Computed properties of ScLaSe3 (P21/m)

This crystal was modelled from ScBiSe3 (P21/m) by replacing Bi by La.

Method
PBEsol: plane-wave DFT (our DFT code), gave the structure
HSE06: hybrid DFT (our DFT code), relaxed for itself
SevenNet-l3i5: machine-learned potential, relaxed for itself
r2SCAN: meta-GGA DFT (our DFT code), relaxed for itself

Computing times, on virtual CPUs of a shared Intel Xeon server
Method | k-points | One run
PBEsol (our DFT code) | 4×7×3 | 84 s on 1 CPU
r2SCAN (our DFT code) | 4×7×3 | 65 s on 1 CPU
MGGAC (VASP) | 4×7×3 | not given
HSE12 (VASP) | 2×4×2 | not given
HSE06 (our DFT code) | 3×4×2 | 2.2 min on 2 CPUs
HSE06 (VASP) | 2×4×2 | not given
SevenNet-l3i5 | n/a | under 1 s on 1 CPU
One run is the wall time to compute the 10-atom cell from scratch, at fixed geometry with those k-points, plus any analysis of its bands, orbitals and charges, which differs between methods. Semilocal runs correct the energies, forces and stresses of HSE06 (our DFT code) for a coarse k-mesh, and a single run's time leaves them out.

The HSE06 k-mesh is coarse, which can put its gap about 0.05 eV off.

Properties
Property | PBEsol | HSE06 | SevenNet-l3i5 | r2SCAN
Band gap (eV) | 0.68 | 1.67 | n/a | 1.21
Formation energy (eV/atom) | −1.798 | −2.050 | −1.819 | −2.084
Volume per atom (Å³) | 26.09 | 27.33 | 27.58 | 27.44
Bulk modulus (GPa) | 51 | 48 | 43 | 49
Harmonic-mean electron mass (m_e) | 0.800 | 0.794 | n/a | 0.940
Harmonic-mean hole mass (m_e) | 0.38 | 0.40 | n/a | 0.43

In PBEsol the gap is direct; the valence edge is mainly Se p; the conduction edge is mainly Sc d.

Stability
At 0 K, PBEsol finds no imaginary vibration at the zone centre.

Structure
The crystal is monoclinic (P21/m). Its primitive cell in fractional coordinates:
a, b, c = 6.092, 4.12, 10.404 Å; α, β, γ = 90°, 92.34°, 90°
Sc 0.2526 0.75 0.507
Sc 0.7474 0.25 0.493
Se 0.5882 0.75 0.3582
Se 0.4118 0.25 0.6418
Se 0.7567 0.75 0.058
Se 0.2433 0.25 0.942
Se 0.9106 0.75 0.6557
Se 0.0894 0.25 0.3443
La 0.258 0.75 0.1339
La 0.742 0.25 0.8661

La has 7 Se at 2.87 to 3.20 Å; Sc has 6 Se at 2.61 to 2.82 Å.